Relaxed structures: BaLaTe2

One point defect at a time was put into BaLaTe2: Ba vacancy; La vacancy. The perfect cell has 32 atoms. Its lattice was held, and the atoms relaxed.

BaLaTe2 (P63/mmc), relaxed in r2SCAN (VASP):
{"group": "P6_3/mmc", "cell": {"a": 4.683, "c": 16.139}, "sites": [["Ba", "2c", "1/3", "2/3", 0.25], ["La", "2a", 0, 0, 0], ["Te", "4f", "1/3", "2/3", 0.6139]]}

BaLaTe2 (P63/mmc), relaxed in PBEsol (VASP):
{"group": "P6_3/mmc", "cell": {"a": 4.602, "c": 15.872}, "sites": [["Ba", "2d", "1/3", "2/3", 0.75], ["La", "2a", 0, 0, 0], ["Te", "4f", "1/3", "2/3", 0.1144]]}

A neutral Ba vacancy in BaLaTe2 (P63/mmc), 32-atom cell, relaxed in r2SCAN (VASP):
{"group": "P-6m2", "cell": {"a": 9.367, "c": 16.139}, "sites": [["Ba", "1f", "2/3", "1/3", 0.5], ["Ba", "3j", 0.0027, 0.5013, 0], ["Ba", "3k", 0.1669, 0.3337, 0.5], ["La", "2h", "1/3", "2/3", 0.2503], ["La", "6n", 0.331, 0.1655, 0.2497], ["Te", "2g", 0, 0, 0.3644], ["Te", "2i", "2/3", "1/3", 0.136], ["Te", "6n", 0.1671, 0.3342, 0.1376], ["Te", "6n", 0.5005, 0.0009, 0.3638]]}

A neutral Ba vacancy in BaLaTe2 (P63/mmc), 32-atom cell, relaxed in PBEsol (VASP):
{"group": "P-6m2", "cell": {"a": 9.204, "c": 15.872}, "sites": [["Ba", "1f", "2/3", "1/3", 0.5], ["Ba", "3j", 0.0026, 0.5013, 0], ["Ba", "3k", 0.1669, 0.3338, 0.5], ["La", "2h", "1/3", "2/3", 0.2498], ["La", "6n", 0.3314, 0.1657, 0.2497], ["Te", "2g", 0, 0, 0.3648], ["Te", "2i", "2/3", "1/3", 0.1354], ["Te", "6n", 0.1661, 0.3323, 0.1362], ["Te", "6n", 0.5003, 0.0006, 0.3641]]}

A neutral La vacancy in BaLaTe2 (P63/mmc), 32-atom cell, relaxed in r2SCAN (VASP):
{"group": "P-3m1", "cell": {"a": 9.367, "c": 16.139}, "sites": [["Ba", "2d", "1/3", "2/3", 0.7506], ["Ba", "6i", 0.1642, 0.3284, 0.2475], ["La", "1b", 0, 0, 0.5], ["La", "3e", 0, 0.5, 0], ["La", "3f", 0, 0.5, 0.5], ["Te", "2d", "1/3", "2/3", 0.1136], ["Te", "2d", "1/3", "2/3", 0.3839], ["Te", "6i", 0.1662, 0.3325, 0.6137], ["Te", "6i", 0.1695, 0.3389, 0.8872]]}

A neutral La vacancy in BaLaTe2 (P63/mmc), 32-atom cell, relaxed in PBEsol (VASP):
{"group": "P-3m1", "cell": {"a": 9.204, "c": 15.872}, "sites": [["Ba", "2d", "1/3", "2/3", 0.7516], ["Ba", "6i", 0.1644, 0.3289, 0.2477], ["La", "1b", 0, 0, 0.5], ["La", "3e", 0, 0.5, 0], ["La", "3f", 0, 0.5, 0.5], ["Te", "2d", "1/3", "2/3", 0.1142], ["Te", "2d", "1/3", "2/3", 0.3835], ["Te", "6i", 0.1665, 0.3329, 0.6144], ["Te", "6i", 0.1678, 0.3356, 0.8877]]}
